Relaxed structures: GaAl2BP4

In GaAl2BP4, a fraction x of the Al atoms was replaced by In. Every composition used one cell of 8 atoms with 2 of these sites, and the atoms and the lattice relaxed.

GaAl2BP4 (Pm), relaxed in HSE06 (our DFT code):
{"group": "Pm", "cell": {"a": 5.286, "b": 3.667, "c": 7.429, "beta": 90.1}, "sites": [["Al", "1a", 0.9974, 0, 0.0005], ["Al", "1b", 0.5019, 0.5, 0.2682], ["B", "1a", 0.0105, 0, 0.5016], ["Ga", "1b", 0.5015, 0.5, 0.729], ["P", "1a", 0.2274, 0, 0.2805], ["P", "1a", 0.2279, 0, 0.7216], ["P", "1b", 0.727, 0.5, 0.9991], ["P", "1b", 0.8065, 0.5, 0.4994]]}

GaAlInBP4 (Pm), relaxed in HSE06 (our DFT code):
{"group": "Pm", "cell": {"a": 5.357, "b": 3.726, "c": 7.61, "beta": 90.13}, "sites": [["Al", "1b", 0.5026, 0.5, 0.2743], ["B", "1a", 0.014, 0, 0.5015], ["Ga", "1b", 0.5026, 0.5, 0.722], ["In", "1a", 0.0024, 0, 0.001], ["P", "1a", 0.2365, 0, 0.7096], ["P", "1a", 0.2369, 0, 0.2934], ["P", "1b", 0.6934, 0.5, 0.999], ["P", "1b", 0.8115, 0.5, 0.4991]]}

GaAlInBP4 (Pm), relaxed in PBEsol (our DFT code):
{"group": "Pm", "cell": {"a": 5.344, "b": 3.709, "c": 7.587, "beta": 90.15}, "sites": [["Al", "1b", 0.503, 0.5, 0.2747], ["B", "1a", 0.0129, 0, 0.5022], ["Ga", "1b", 0.503, 0.5, 0.7209], ["In", "1a", 0.0033, 0, 0.0009], ["P", "1a", 0.2356, 0, 0.2943], ["P", "1a", 0.237, 0, 0.7094], ["P", "1b", 0.6922, 0.5, 0.998], ["P", "1b", 0.8129, 0.5, 0.4996]]}

GaAlInBP4 (Pm), relaxed in r2SCAN (our DFT code):
{"group": "Pm", "cell": {"a": 5.356, "b": 3.734, "c": 7.621, "beta": 90.16}, "sites": [["Al", "1b", 0.5023, 0.5, 0.2738], ["B", "1a", 0.0149, 0, 0.5018], ["Ga", "1b", 0.5026, 0.5, 0.7225], ["In", "1a", 0.0022, 0, 0.0006], ["P", "1a", 0.2372, 0, 0.293], ["P", "1a", 0.2379, 0, 0.71], ["P", "1b", 0.6929, 0.5, 0.9987], ["P", "1b", 0.8098, 0.5, 0.4996]]}

GaAlInBP4 (Pm), relaxed in LDA (VASP):
{"group": "Pm", "cell": {"a": 5.311, "b": 3.686, "c": 7.536, "beta": 90.16}, "sites": [["Al", "1b", 0.5029, 0.5, 0.2744], ["B", "1a", 0.0124, 0, 0.5025], ["Ga", "1b", 0.503, 0.5, 0.7212], ["In", "1a", 0.0036, 0, 0.0007], ["P", "1a", 0.235, 0, 0.2941], ["P", "1a", 0.2377, 0, 0.7096], ["P", "1b", 0.6928, 0.5, 0.9976], ["P", "1b", 0.8125, 0.5, 0.5]]}

GaIn2BP4 (Pm), relaxed in HSE06 (our DFT code):
{"group": "Pm", "cell": {"a": 5.483, "b": 3.797, "c": 7.749, "beta": 90.03}, "sites": [["B", "1a", 0.0166, 0, 0.508], ["Ga", "1b", 0.5029, 0.5, 0.7221], ["In", "1a", 0.9994, 0, 0.9928], ["In", "1b", 0.504, 0.5, 0.2769], ["P", "1a", 0.2076, 0, 0.2909], ["P", "1a", 0.2447, 0, 0.7082], ["P", "1b", 0.7044, 0.5, 0.987], ["P", "1b", 0.8205, 0.5, 0.5141]]}

GaIn2BP4 (Pm), relaxed in PBEsol (our DFT code):
{"group": "Pm", "cell": {"a": 5.463, "b": 3.778, "c": 7.719, "beta": 90.02}, "sites": [["B", "1a", 0.0156, 0, 0.5083], ["Ga", "1b", 0.5028, 0.5, 0.7212], ["In", "1a", 0.0002, 0, 0.9926], ["In", "1b", 0.5048, 0.5, 0.2776], ["P", "1a", 0.2065, 0, 0.2913], ["P", "1a", 0.2449, 0, 0.7076], ["P", "1b", 0.703, 0.5, 0.9866], ["P", "1b", 0.8222, 0.5, 0.5148]]}

GaIn2BP4 (Pm), relaxed in LDA (VASP):
{"group": "Pm", "cell": {"a": 5.426, "b": 3.752, "c": 7.662, "beta": 90.02}, "sites": [["B", "1a", 0.0148, 0, 0.5084], ["Ga", "1b", 0.5026, 0.5, 0.7214], ["In", "1a", 0.0007, 0, 0.9927], ["In", "1b", 0.5049, 0.5, 0.2772], ["P", "1a", 0.2067, 0, 0.2911], ["P", "1a", 0.2453, 0, 0.7079], ["P", "1b", 0.7034, 0.5, 0.9863], ["P", "1b", 0.8216, 0.5, 0.5149]]}
